Cd5HgS3Se3 (Pm)

Cd5HgS3Se3 was derived from Cd5HgS3Te3 (Pm; itself made from CdTe by substitution) by replacing Te by Se.

Quantum ESPRESSO relaxed the cell in PBE, with GBRV 1.5 ultrasoft PBE pseudopotentials, cutoffs of 45 Ry for the orbitals and 360 Ry for the density, and Gaussian smearing of 0.02 eV. That geometry also served for the hybrid HSE06 (VASP). A copy was also relaxed with the machine-learned potential PET-OMAD-S+D3(BJ).

Computing times, on virtual CPUs of a shared server
Method | k-points | One run
PBE (Quantum ESPRESSO) | 4×6×3 | 2.6 min on 8 CPUs
mBJ (VASP) | 4×6×3 | not given
HSE06 (VASP) | 2×4×2 | not given
PET-OMAD-S+D3(BJ) | n/a | under 1 s on 1 CPU
One run is the wall time to compute the 12-atom cell from scratch, at fixed geometry with those k-points, plus any analysis of its bands, orbitals and charges, which differs between methods.

Spin-orbit coupling is left out of the properties listed below, though the crystal holds Hg. The formation energy's elemental references include the S8 molecule.

Property | PBE | HSE06 | PET-OMAD-S+D3(BJ)
Band gap (eV) | 0.36 | 1.32 | n/a
Formation energy (eV/atom) | −0.544 | n/a | −0.500
Volume per atom (Å³) | 28.07 | n/a | 25.66
Bulk modulus (GPa) | n/a | n/a | 60

In PBE the gap is direct; the valence edge is mainly Se p and S p.

At 0 K, PET-OMAD-S+D3(BJ) finds no imaginary vibration in a supercell of 24 atoms.

The crystal is monoclinic (Pm). Its primitive cell in extended XYZ format, in Å:
12
Lattice="7.4418 0 0.0068 0 -4.3015 0 -0.0095 0 -10.5242" pbc="T T T"
S 3.692 -2.151 -2.609
S 1.268 -2.151 -6.184
S 2.463 0 -9.639
Cd 0.068 0 -0.011
Cd 4.883 0 -3.41
Cd 6.251 -2.151 -6.942
Cd 1.309 -2.151 -3.603
Cd 2.419 0 -7.064
Se 0.017 0 -2.678
Se 4.919 0 -6.089
Se 6.203 -2.151 -9.623
Hg 3.665 -2.151 0.003